Relaxed structures: Ba3Zn2Sn2Pb2

In Ba3Zn2Sn2Pb2, every Sn atom was replaced by Si or Ge. Each began in the structure of Ba3Zn2Sn2Pb2, and the atoms and the lattice relaxed within its symmetry.

Ba3Zn2Sn2Pb2 (Cm), relaxed in r2SCAN (our DFT code):
{"group": "Cm", "cell": {"a": 13.195, "b": 4.785, "c": 9.714, "beta": 96.9}, "sites": [["Ba", "2a", 0.1601, 0.5, 0.6694], ["Ba", "2a", 0.3416, 0, 0.3288], ["Ba", "2a", 0.498, 0.5, 0.9992], ["Pb", "2a", 0.1975, 0.5, 0.0495], ["Pb", "2a", 0.4376, 0.5, 0.6166], ["Sn", "2a", 0.0636, 0, 0.3786], ["Sn", "2a", 0.2987, 0, 0.9469], ["Zn", "2a", 0.1244, 0.5, 0.3021], ["Zn", "2a", 0.3784, 0, 0.7087]]}

Ba3Zn2Sn2Pb2 (Cm), relaxed in BEEF-vdW (VASP):
{"group": "Cm", "cell": {"a": 13.263, "b": 4.907, "c": 9.893, "beta": 98.24}, "sites": [["Ba", "2a", 0.1596, 0.5, 0.6706], ["Ba", "2a", 0.343, 0, 0.3274], ["Ba", "2a", 0.4968, 0.5, 0.0006], ["Pb", "2a", 0.1956, 0.5, 0.0482], ["Pb", "2a", 0.4433, 0.5, 0.6218], ["Sn", "2a", 0.0615, 0, 0.3759], ["Sn", "2a", 0.3006, 0, 0.9474], ["Zn", "2a", 0.1354, 0.5, 0.3133], ["Zn", "2a", 0.3643, 0, 0.6949]]}

Ba3Zn2Pb2Si2 (Cm), relaxed in PBEsol (our DFT code):
{"group": "Cm", "cell": {"a": 12.656, "b": 4.512, "c": 9.291, "beta": 95.72}, "sites": [["Ba", "2a", 0.1636, 0.5, 0.6663], ["Ba", "2a", 0.3391, 0, 0.3233], ["Ba", "2a", 0.4942, 0.5, 0.0036], ["Pb", "2a", 0.2043, 0.5, 0.0461], ["Pb", "2a", 0.4382, 0.5, 0.6031], ["Si", "2a", 0.0656, 0, 0.3792], ["Si", "2a", 0.2967, 0, 0.9451], ["Zn", "2a", 0.1134, 0.5, 0.304], ["Zn", "2a", 0.3849, 0, 0.7293]]}

Ba3Zn2Pb2Si2 (Cm), relaxed in BEEF-vdW (VASP):
{"group": "Cm", "cell": {"a": 12.969, "b": 4.625, "c": 9.554, "beta": 96.42}, "sites": [["Ba", "2a", 0.1633, 0.5, 0.6642], ["Ba", "2a", 0.3379, 0, 0.3217], ["Ba", "2a", 0.4925, 0.5, 0.0062], ["Pb", "2a", 0.2005, 0.5, 0.0375], ["Pb", "2a", 0.4375, 0.5, 0.6012], ["Si", "2a", 0.0647, 0, 0.3785], ["Si", "2a", 0.3034, 0, 0.9529], ["Zn", "2a", 0.1158, 0.5, 0.3054], ["Zn", "2a", 0.3843, 0, 0.7325]]}

Ba3Zn2Pb2Si2 (Cm), relaxed in HSE06 (our DFT code):
{"group": "Cm", "cell": {"a": 12.874, "b": 4.567, "c": 9.406, "beta": 95.25}, "sites": [["Ba", "2a", 0.1624, 0.5, 0.6667], ["Ba", "2a", 0.339, 0, 0.3232], ["Ba", "2a", 0.4942, 0.5, 0.0037], ["Pb", "2a", 0.2039, 0.5, 0.0428], ["Pb", "2a", 0.4372, 0.5, 0.6026], ["Si", "2a", 0.0655, 0, 0.3814], ["Si", "2a", 0.3001, 0, 0.9493], ["Zn", "2a", 0.1136, 0.5, 0.3027], ["Zn", "2a", 0.3842, 0, 0.7276]]}

Ba3Zn2Pb2Ge2 (Cm), relaxed in PBEsol (our DFT code):
{"group": "Cm", "cell": {"a": 12.694, "b": 4.575, "c": 9.354, "beta": 96.6}, "sites": [["Ba", "2a", 0.1622, 0.5, 0.6651], ["Ba", "2a", 0.339, 0, 0.3248], ["Ba", "2a", 0.4936, 0.5, 0.0039], ["Ge", "2a", 0.0654, 0, 0.3788], ["Ge", "2a", 0.3036, 0, 0.9538], ["Pb", "2a", 0.1994, 0.5, 0.0411], ["Pb", "2a", 0.4371, 0.5, 0.6059], ["Zn", "2a", 0.117, 0.5, 0.3018], ["Zn", "2a", 0.3827, 0, 0.7248]]}

Ba3Zn2Pb2Ge2 (Cm), relaxed in BEEF-vdW (VASP):
{"group": "Cm", "cell": {"a": 13.046, "b": 4.712, "c": 9.651, "beta": 97.26}, "sites": [["Ba", "2a", 0.1619, 0.5, 0.664], ["Ba", "2a", 0.3395, 0, 0.3251], ["Ba", "2a", 0.4924, 0.5, 0.0039], ["Ge", "2a", 0.0617, 0, 0.3743], ["Ge", "2a", 0.3072, 0, 0.959], ["Pb", "2a", 0.1972, 0.5, 0.0365], ["Pb", "2a", 0.4394, 0.5, 0.6078], ["Zn", "2a", 0.1219, 0.5, 0.3046], ["Zn", "2a", 0.3787, 0, 0.7248]]}

Ba3Zn2Pb2Ge2 (Cm), relaxed in HSE06 (our DFT code):
{"group": "Cm", "cell": {"a": 12.933, "b": 4.622, "c": 9.482, "beta": 96.08}, "sites": [["Ba", "2a", 0.1611, 0.5, 0.6658], ["Ba", "2a", 0.3392, 0, 0.3247], ["Ba", "2a", 0.4939, 0.5, 0.0037], ["Ge", "2a", 0.0654, 0, 0.3809], ["Ge", "2a", 0.3052, 0, 0.9558], ["Pb", "2a", 0.1998, 0.5, 0.0394], ["Pb", "2a", 0.4361, 0.5, 0.6053], ["Zn", "2a", 0.1162, 0.5, 0.2998], ["Zn", "2a", 0.3833, 0, 0.7246]]}

Ba3Zn2Pb2Ge2 (Cm), held on the lattice of Ba3Zn2Sn2Pb2, relaxed in r2SCAN (our DFT code):
{"group": "Cm", "cell": {"a": 13.194, "b": 4.785, "c": 9.714, "beta": 96.92}, "sites": [["Ba", "2a", 0.1602, 0.5, 0.6648], ["Ba", "2a", 0.3389, 0, 0.3261], ["Ba", "2a", 0.4948, 0.5, 0.0036], ["Ge", "2a", 0.0637, 0, 0.3778], ["Ge", "2a", 0.3058, 0, 0.9535], ["Pb", "2a", 0.2016, 0.5, 0.0396], ["Pb", "2a", 0.436, 0.5, 0.6083], ["Zn", "2a", 0.1165, 0.5, 0.3008], ["Zn", "2a", 0.3825, 0, 0.7253]]}

Ba3Zn2Pb2Ge2 (Cm), held on the lattice of Ba3Zn2Sn2Pb2, relaxed in PBEsol (our DFT code):
{"group": "Cm", "cell": {"a": 12.899, "b": 4.758, "c": 9.595, "beta": 97.81}, "sites": [["Ba", "2a", 0.1609, 0.5, 0.6631], ["Ba", "2a", 0.3378, 0, 0.3253], ["Ba", "2a", 0.4944, 0.5, 0.0048], ["Ge", "2a", 0.0654, 0, 0.3799], ["Ge", "2a", 0.3064, 0, 0.9566], ["Pb", "2a", 0.1994, 0.5, 0.0371], ["Pb", "2a", 0.4341, 0.5, 0.6046], ["Zn", "2a", 0.1166, 0.5, 0.301], ["Zn", "2a", 0.3851, 0, 0.7276]]}

Ba3Zn2Pb2Ge2 (Cm), held on the lattice of Ba3Zn2Sn2Pb2, relaxed in BEEF-vdW (VASP):
{"group": "Cm", "cell": {"a": 13.263, "b": 4.907, "c": 9.893, "beta": 98.24}, "sites": [["Ba", "2a", 0.1603, 0.5, 0.6623], ["Ba", "2a", 0.3389, 0, 0.3258], ["Ba", "2a", 0.4932, 0.5, 0.0044], ["Ge", "2a", 0.0591, 0, 0.3721], ["Ge", "2a", 0.31, 0, 0.9614], ["Pb", "2a", 0.1986, 0.5, 0.0344], ["Pb", "2a", 0.439, 0.5, 0.6085], ["Zn", "2a", 0.1226, 0.5, 0.3056], ["Zn", "2a", 0.3783, 0, 0.7255]]}

Ba3Zn2Pb2Ge2 (Cm), held on the lattice of Ba3Zn2Sn2Pb2, relaxed in HSE06 (our DFT code):
{"group": "Cm", "cell": {"a": 13.196, "b": 4.8, "c": 9.723, "beta": 97.24}, "sites": [["Ba", "2a", 0.1597, 0.5, 0.6637], ["Ba", "2a", 0.3388, 0, 0.3257], ["Ba", "2a", 0.4944, 0.5, 0.0044], ["Ge", "2a", 0.0643, 0, 0.3809], ["Ge", "2a", 0.3072, 0, 0.958], ["Pb", "2a", 0.2004, 0.5, 0.036], ["Pb", "2a", 0.4345, 0.5, 0.6057], ["Zn", "2a", 0.1158, 0.5, 0.2987], ["Zn", "2a", 0.3848, 0, 0.7269]]}
